Relaxed structures: BiSbTe3

In BiSbTe3, every Te atom was replaced by S or Se. Each began in the structure of BiSbTe3, and the atoms and the lattice relaxed within its symmetry.

BiSbTe3 (C2/m), relaxed in SG4 (VASP):
{"group": "C2/m", "cell": {"a": 19.25, "b": 4.298, "c": 7.673, "beta": 97.54}, "sites": [["Bi", "4i", 0.2015, 0.5, 0.4066], ["Sb", "4i", 0.205, 0, 0.9121], ["Te", "2b", 0, 0.5, 0], ["Te", "2c", 0, 0, 0.5], ["Te", "4i", 0.0999, 0.5, 0.6695], ["Te", "4i", 0.1013, 0, 0.158]]}

BiSbTe3 (C2/m), relaxed in LDA (SIESTA):
{"group": "C2/m", "cell": {"a": 19.073, "b": 4.367, "c": 7.766, "beta": 97.44}, "sites": [["Bi", "4i", 0.2023, 0.5, 0.4079], ["Sb", "4i", 0.2055, 0, 0.9145], ["Te", "2b", 0, 0.5, 0], ["Te", "2c", 0, 0, 0.5], ["Te", "4i", 0.1002, 0.5, 0.6721], ["Te", "4i", 0.1015, 0, 0.1644]]}

BiSbS3 (C2/m), unstable to distortion according to a learned potential, relaxed in PBEsol (VASP):
{"group": "C2/m", "cell": {"a": 15.943, "b": 3.732, "c": 8.255, "beta": 103.15}, "sites": [["Bi", "4i", 0.1753, 0, 0.9127], ["S", "2b", 0, 0.5, 0], ["S", "2c", 0, 0, 0.5], ["S", "4i", 0.0891, 0, 0.1518], ["S", "4i", 0.1006, 0.5, 0.5688], ["Sb", "4i", 0.2009, 0.5, 0.3777]]}

BiSbSe3 (C2/m), unstable to distortion according to a learned potential, relaxed in PBEsol (VASP):
{"group": "C2/m", "cell": {"a": 17.459, "b": 4.066, "c": 7.67, "beta": 98.84}, "sites": [["Bi", "4i", 0.1924, 0.5, 0.4078], ["Sb", "4i", 0.1993, 0, 0.903], ["Se", "2b", 0, 0.5, 0], ["Se", "2c", 0, 0, 0.5], ["Se", "4i", 0.0908, 0.5, 0.6484], ["Se", "4i", 0.0959, 0, 0.1223]]}

BiSbSe3 (C2/m), unstable to distortion according to a learned potential, relaxed in SG4 (VASP):
{"group": "C2/m", "cell": {"a": 17.457, "b": 4.046, "c": 7.53, "beta": 98.97}, "sites": [["Bi", "4i", 0.1913, 0.5, 0.4069], ["Sb", "4i", 0.1988, 0, 0.9007], ["Se", "2b", 0, 0.5, 0], ["Se", "2c", 0, 0, 0.5], ["Se", "4i", 0.0902, 0.5, 0.6536], ["Se", "4i", 0.0958, 0, 0.125]]}

BiSbSe3 (C2/m), unstable to distortion according to a learned potential, relaxed in LDA (SIESTA):
{"group": "C2/m", "cell": {"a": 17.485, "b": 4.12, "c": 7.544, "beta": 98.17}, "sites": [["Bi", "4i", 0.1936, 0.5, 0.4069], ["Sb", "4i", 0.1992, 0, 0.9077], ["Se", "2b", 0, 0.5, 0], ["Se", "2c", 0, 0, 0.5], ["Se", "4i", 0.0908, 0.5, 0.6561], ["Se", "4i", 0.095, 0, 0.1399]]}
